Relaxed structures: Ta5Nb

Films of Ta5Nb with (100) faces were cut to different thicknesses. Each has the bulk's composition, and bare surfaces. Indices refer to the conventional cell of the ordered crystal (P2/m). On the cubic axes of the simpler crystal in which Nb and Ta aren't told apart, (100) is of the type {111}. The in-plane lattice was held at the bulk's, and all atoms relaxed.

The (100) surface of Ta5Nb (P2/m), 5.7 Å film, relaxed in PBEsol (VASP):
12
Lattice="4.6313 0 0 0 8.0468 0 0 0 17.6929" pbc="T T F"
Ta 0 1.329 6.781
Ta 2.316 5.374 6.787
Ta 2.316 0.005 7.509
Nb 0 4.023 7.507
Ta 2.316 2.692 8.254
Ta 0 6.698 8.252
Ta 0 1.346 9.441
Ta 2.316 5.352 9.439
Nb 0 4.021 10.186
Ta 2.316 8.039 10.184
Ta 2.316 2.67 10.906
Ta 0 6.715 10.912

The (100) surface of Ta5Nb (P2/m), 8.5 Å film, relaxed in PBEsol (VASP):
18
Lattice="4.6313 0 0 0 8.0468 0 0 0 20.5348" pbc="T T F"
Ta 0 1.338 6.786
Ta 2.316 5.373 6.799
Ta 2.316 0.001 7.52
Nb 0 4.029 7.516
Ta 2.316 2.687 8.264
Ta 0 6.702 8.274
Ta 0 1.346 9.394
Ta 2.316 5.359 9.411
Nb 0 4.022 10.267
Ta 2.316 8.045 10.267
Ta 2.316 2.684 11.124
Ta 0 6.697 11.141
Ta 0 1.341 12.261
Ta 2.316 5.356 12.271
Nb 0 4.014 13.019
Ta 2.316 8.043 13.014
Ta 2.316 2.67 13.736
Ta 0 6.705 13.749

The (100) surface of Ta5Nb (P2/m), 11.4 Å film, relaxed in PBEsol (VASP):
24
Lattice="4.6313 0 0 0 8.0468 0 0 0 23.3766" pbc="T T F"
Ta 0 1.342 6.835
Ta 2.316 5.372 6.847
Ta 2.316 0.003 7.491
Nb 0 4.033 7.484
Ta 2.316 2.688 8.265
Ta 0 6.708 8.283
Ta 0 1.354 9.414
Ta 2.316 5.362 9.431
Nb 0 4.027 10.278
Ta 2.316 8.045 10.275
Ta 2.316 2.678 11.176
Ta 0 6.703 11.197
Ta 0 1.339 12.18
Ta 2.316 5.364 12.201
Nb 0 4.015 13.099
Ta 2.316 8.044 13.101
Ta 2.316 2.68 13.945
Ta 0 6.688 13.962
Ta 0 1.334 15.094
Ta 2.316 5.354 15.111
Nb 0 4.009 15.892
Ta 2.316 8.039 15.885
Ta 2.316 2.67 16.53
Ta 0 6.7 16.542
